Relaxed structures: CrSnS2

In CrSnS2, one S atom in 16 was replaced by N or Sb. All runs used one cell of 32 atoms, in which the atoms and the lattice relaxed.

CrSnS2 (P-1), spin-polarized, relaxed in PBEsol:
{"group": "P-1", "cell": {"a": 3.304, "b": 3.304, "c": 8.369, "alpha": 79.26, "beta": 79.3, "gamma": 61.72}, "sites": [["Cr", "1a", 0, 0, 0], ["S", "2i", 0.3911, 0.3918, 0.8375], ["Sn", "1h", 0.5, 0.5, 0.5]]}

N substituting for S in CrSnS2 (P-1), 1 in 16, spin-polarized, relaxed in PBEsol:
32
Lattice="-8.0952 -2.8488 -0.0191 1.5596 -8.3744 0.0284 -4.8133 0.8781 8.1412" pbc="T T T"
Cr -1.668 -8.722 0.031
Cr -6.319 -5.687 0.047
Cr -3.46 -5.522 0.038
Cr -1.858 -2.674 0.03
Cr -6.581 -10.848 0.077
Cr -5.287 -8.459 0.099
Cr 0.23 -5.758 0.052
N -6.544 -9.329 1.241
S -1.661 -6.62 1.194
S -6.413 -3.67 1.237
S -3.384 -9.371 1.345
S -0.041 -3.731 1.27
S -1.552 -0.899 1.391
S -4.873 -6.63 1.459
S -3.206 -3.75 1.459
Sn -6.495 -9.375 3.414
Sn -1.613 -6.577 3.88
Sn -8.082 -6.624 4.068
Sn -4.876 -6.586 4.139
Sn -9.688 -3.805 4.054
Sn -3.229 -3.777 4.111
Sn -6.465 -3.741 4.095
Sn -4.853 -0.979 4.288
S -8.02 -1.041 6.561
S -4.956 -6.619 6.828
S -9.707 -3.734 6.754
S -3.287 -3.733 6.777
S -9.653 -9.376 6.908
S -8.189 -6.669 7.003
S -6.423 -3.81 6.985
S -4.812 -0.888 7.049
Cr -9.35 -1.914 8.123
